Relaxed structures: AuZnP3

A uniaxial stress strained AuZnP3 along [100]. Positive strain is tensile. Indices refer to the conventional cell of the ordered crystal (C2/m). The atoms and the rest of the lattice relaxed, so that the only stress is the imposed one.

AuZnP3 (C2/m), -3% uniaxial strain along [100], relaxed in PBEsol (VASP):
{"group": "C2/m", "cell": {"a": 5.788, "b": 14.769, "c": 4.62, "beta": 116.16}, "sites": [["Au", "4f", 0.25, 0.25, 0.5], ["P", "4i", 0.1997, 0.5, 0.5214], ["P", "8j", 0.1911, 0.3834, 0.2058], ["Zn", "4g", 0, 0.1297, 0]]}

AuZnP3 (C2/m), -1.5% uniaxial strain along [100], relaxed in PBEsol (VASP):
{"group": "C2/m", "cell": {"a": 5.877, "b": 14.753, "c": 4.614, "beta": 117.0}, "sites": [["Au", "4f", 0.25, 0.25, 0.5], ["P", "4i", 0.1979, 0.5, 0.5236], ["P", "8j", 0.1917, 0.3838, 0.2062], ["Zn", "4g", 0, 0.1291, 0]]}

AuZnP3 (C2/m), +1.5% uniaxial strain along [100], relaxed in PBEsol (VASP):
{"group": "C2/m", "cell": {"a": 6.054, "b": 14.722, "c": 4.612, "beta": 118.56}, "sites": [["Au", "4f", 0.25, 0.25, 0.5], ["P", "4i", 0.1947, 0.5, 0.5282], ["P", "8j", 0.1918, 0.3847, 0.2072], ["Zn", "4g", 0, 0.128, 0]]}

AuZnP3 (C2/m), +3% uniaxial strain along [100], relaxed in PBEsol (VASP):
{"group": "C2/m", "cell": {"a": 6.142, "b": 14.703, "c": 4.612, "beta": 119.14}, "sites": [["Au", "4f", 0.25, 0.25, 0.5], ["P", "4i", 0.1933, 0.5, 0.5294], ["P", "8j", 0.1915, 0.3851, 0.2074], ["Zn", "4g", 0, 0.1278, 0]]}

AuZnP3 (C2/m), +3% uniaxial strain along [100], other dimensions held, relaxed in PBEsol (VASP):
{"group": "C2/m", "cell": {"a": 6.148, "b": 14.738, "c": 4.642, "beta": 118.55}, "sites": [["Au", "4f", 0.25, 0.25, 0.5], ["P", "4i", 0.1917, 0.5, 0.5249], ["P", "8j", 0.1897, 0.3845, 0.206], ["Zn", "4g", 0, 0.1292, 0]]}
